Relaxed structures: Hf3Pt2

In Hf3Pt2, a fraction x of the Hf atoms was replaced by In. Every composition used one cell of 10 atoms with 6 of these sites, and the atoms and the lattice relaxed.

Hf3Pt2 (C2/m), relaxed in PBEsol:
{"group": "C2/m", "cell": {"a": 7.821, "b": 4.516, "c": 5.8, "beta": 90.1}, "sites": [["Hf", "2a", 0, 0, 0], ["Hf", "4i", 0.1665, 0.5, 0.3312], ["Pt", "4i", 0.1671, 0.5, 0.7946]]}

Hf5InPt4 (C2/m), relaxed in r2SCAN:
{"group": "C2/m", "cell": {"a": 13.915, "b": 4.558, "c": 7.907, "beta": 122.84}, "sites": [["Hf", "2d", 0, 0.5, 0.5], ["Hf", "4i", 0.1629, 0.5, 0.3279], ["Hf", "4i", 0.1656, 0, 0.8419], ["In", "2a", 0, 0, 0], ["Pt", "4i", 0.1077, 0.5, 0.9368], ["Pt", "4i", 0.1092, 0, 0.4637]]}

Hf5InPt4 (C2/m), relaxed in HSE06:
{"group": "C2/m", "cell": {"a": 13.87, "b": 4.557, "c": 7.952, "beta": 122.8}, "sites": [["Hf", "2d", 0, 0.5, 0.5], ["Hf", "4i", 0.1642, 0.5, 0.3295], ["Hf", "4i", 0.1658, 0, 0.8427], ["In", "2a", 0, 0, 0], ["Pt", "4i", 0.1063, 0.5, 0.9387], ["Pt", "4i", 0.107, 0, 0.4648]]}

Hf5InPt4 (C2/m), relaxed in HSEsol:
{"group": "C2/m", "cell": {"a": 13.749, "b": 4.528, "c": 7.887, "beta": 122.89}, "sites": [["Hf", "2d", 0, 0.5, 0.5], ["Hf", "4i", 0.1637, 0.5, 0.3287], ["Hf", "4i", 0.1656, 0, 0.8426], ["In", "2a", 0, 0, 0], ["Pt", "4i", 0.1054, 0.5, 0.9374], ["Pt", "4i", 0.1067, 0, 0.4637]]}

HfIn2Pt2 (C2/m), relaxed in PBEsol:
{"group": "C2/m", "cell": {"a": 7.881, "b": 4.551, "c": 5.531, "beta": 90.03}, "sites": [["Hf", "2a", 0, 0, 0], ["In", "4i", 0.1666, 0.5, 0.6451], ["Pt", "4i", 0.1667, 0.5, 0.1519]]}

HfIn2Pt2 (C2/m), relaxed in r2SCAN:
{"group": "C2/m", "cell": {"a": 7.921, "b": 4.574, "c": 5.559, "beta": 90.02}, "sites": [["Hf", "2a", 0, 0, 0], ["In", "4i", 0.1666, 0.5, 0.6463], ["Pt", "4i", 0.1667, 0.5, 0.1541]]}

HfIn2Pt2 (C2/m), relaxed in HSE06:
{"group": "C2/m", "cell": {"a": 7.944, "b": 4.585, "c": 5.526, "beta": 90.02}, "sites": [["Hf", "2a", 0, 0, 0], ["In", "4i", 0.1665, 0.5, 0.644], ["Pt", "4i", 0.1668, 0.5, 0.1494]]}

HfIn2Pt2 (C2/m), relaxed in HSEsol:
{"group": "C2/m", "cell": {"a": 7.873, "b": 4.547, "c": 5.48, "beta": 90.03}, "sites": [["Hf", "2a", 0, 0, 0], ["In", "4i", 0.1666, 0.5, 0.6437], ["Pt", "4i", 0.1667, 0.5, 0.1492]]}

HfIn5Pt4 (C2/m), relaxed in r2SCAN:
{"group": "C2/m", "cell": {"a": 13.647, "b": 4.566, "c": 7.988, "beta": 125.65}, "sites": [["Hf", "2a", 0, 0, 0], ["In", "2d", 0, 0.5, 0.5], ["In", "4i", 0.1748, 0, 0.8437], ["In", "4i", 0.1762, 0.5, 0.3413], ["Pt", "4i", 0.0784, 0, 0.4058], ["Pt", "4i", 0.0802, 0.5, 0.9213]]}

HfIn5Pt4 (C2/m), relaxed in HSE06:
{"group": "C2/m", "cell": {"a": 13.613, "b": 4.575, "c": 8.0, "beta": 125.83}, "sites": [["Hf", "2a", 0, 0, 0], ["In", "2d", 0, 0.5, 0.5], ["In", "4i", 0.1761, 0, 0.8449], ["In", "4i", 0.1773, 0.5, 0.3425], ["Pt", "4i", 0.0761, 0, 0.4039], ["Pt", "4i", 0.0778, 0.5, 0.9188]]}

HfIn5Pt4 (C2/m), relaxed in HSEsol:
{"group": "C2/m", "cell": {"a": 13.492, "b": 4.535, "c": 7.919, "beta": 125.8}, "sites": [["Hf", "2a", 0, 0, 0], ["In", "2d", 0, 0.5, 0.5], ["In", "4i", 0.1763, 0, 0.845], ["In", "4i", 0.1773, 0.5, 0.3427], ["Pt", "4i", 0.076, 0, 0.4048], ["Pt", "4i", 0.0774, 0.5, 0.9174]]}

In3Pt2 (C2/m), relaxed in HSEsol:
{"group": "C2/m", "cell": {"a": 7.836, "b": 4.531, "c": 5.495, "beta": 90.01}, "sites": [["In", "2a", 0, 0, 0], ["In", "4i", 0.167, 0.5, 0.6483], ["Pt", "4i", 0.1662, 0.5, 0.1572]]}
